Relaxed structures: GeSi5

In GeSi5, every Ge atom was replaced by C or Sn. Each began in the structure of GeSi5, and the atoms and the lattice relaxed within its symmetry.

CSi5 (P-6m2), relaxed in r2SCAN (VASP):
{"group": "P-6m2", "cell": {"a": 3.576, "c": 18.074}, "sites": [["C", "2g", 0, 0, 0.2768], ["Si", "2g", 0, 0, 0.0648], ["Si", "2g", 0, 0, 0.3834], ["Si", "2h", "1/3", "2/3", 0.1155], ["Si", "2h", "1/3", "2/3", 0.2457], ["Si", "2h", "1/3", "2/3", 0.4356]]}

SnSi5 (P-6m2), relaxed in r2SCAN (VASP):
{"group": "P-6m2", "cell": {"a": 3.956, "c": 19.729}, "sites": [["Si", "2g", 0, 0, 0.0602], ["Si", "2g", 0, 0, 0.402], ["Si", "2h", "1/3", "2/3", 0.0986], ["Si", "2h", "1/3", "2/3", 0.2179], ["Si", "2h", "1/3", "2/3", 0.4397], ["Sn", "2g", 0, 0, 0.2703]]}

SnSi5 (P-6m2), relaxed in PBEsol (VASP):
{"group": "P-6m2", "cell": {"a": 3.946, "c": 19.679}, "sites": [["Si", "2g", 0, 0, 0.0603], ["Si", "2g", 0, 0, 0.4026], ["Si", "2h", "1/3", "2/3", 0.0982], ["Si", "2h", "1/3", "2/3", 0.2177], ["Si", "2h", "1/3", "2/3", 0.4397], ["Sn", "2g", 0, 0, 0.271]]}

SnSi5 (P-6m2), held on the lattice of GeSi5, relaxed in r2SCAN (VASP):
{"group": "P-6m2", "cell": {"a": 3.854, "c": 19.125}, "sites": [["Si", "2g", 0, 0, 0.0604], ["Si", "2g", 0, 0, 0.403], ["Si", "2h", "1/3", "2/3", 0.098], ["Si", "2h", "1/3", "2/3", 0.2176], ["Si", "2h", "1/3", "2/3", 0.4395], ["Sn", "2g", 0, 0, 0.2716]]}

SnSi5 (P-6m2), held on the lattice of GeSi5, relaxed in PBEsol (VASP):
{"group": "P-6m2", "cell": {"a": 3.85, "c": 19.096}, "sites": [["Si", "2g", 0, 0, 0.0605], ["Si", "2g", 0, 0, 0.4038], ["Si", "2h", "1/3", "2/3", 0.0972], ["Si", "2h", "1/3", "2/3", 0.217], ["Si", "2h", "1/3", "2/3", 0.4395], ["Sn", "2g", 0, 0, 0.2724]]}
